Relaxed structures: WMoS4

In WMoS4, one W atom in 4 was replaced by Nb, Sb or Bi. All runs used one cell of 24 atoms, in which the atoms and the lattice relaxed.

Nb substituting for W in WMoS4 (P-6m2), 1 in 4, relaxed in PBE+D3(BJ) (GPAW):
{"group": "P-6m2", "cell": {"a": 6.353, "c": 11.938}, "sites": [["Mo", "1e", "2/3", "1/3", 0], ["Mo", "3j", 0.1667, 0.3334, 0], ["Nb", "1b", 0, 0, 0.5], ["S", "2g", 0, 0, 0.1302], ["S", "2i", "2/3", "1/3", 0.3703], ["S", "6n", 0.0001, 0.5, 0.1302], ["S", "6n", 0.1689, 0.3378, 0.3684], ["W", "3k", 0.0017, 0.5008, 0.5]]}

Sb substituting for W in WMoS4 (P-6m2), 1 in 4, relaxed in PBE+D3(BJ) (GPAW):
{"group": "P-6m2", "cell": {"a": 6.47, "c": 11.945}, "sites": [["Mo", "1e", "2/3", "1/3", 0], ["Mo", "3j", 0.1667, 0.3333, 0], ["S", "2g", 0, 0, 0.1288], ["S", "2i", "2/3", "1/3", 0.3717], ["S", "6n", 0.0001, 0.5, 0.1287], ["S", "6n", 0.1761, 0.3523, 0.3675], ["Sb", "1b", 0, 0, 0.5], ["W", "3k", 0.0031, 0.5015, 0.5]]}

Bi substituting for W in WMoS4 (P-6m2), 1 in 4, relaxed in PBE+D3(BJ) (GPAW):
{"group": "P-6m2", "cell": {"a": 6.516, "c": 11.92}, "sites": [["Bi", "1b", 0, 0, 0.5], ["Mo", "1e", "2/3", "1/3", 0], ["Mo", "3j", 0.1667, 0.3334, 0], ["S", "2g", 0, 0, 0.1286], ["S", "2i", "2/3", "1/3", 0.3732], ["S", "6n", 0.1825, 0.3651, 0.3642], ["S", "6n", 0.5, 0.0001, 0.1283], ["W", "3k", 0.0072, 0.5036, 0.5]]}
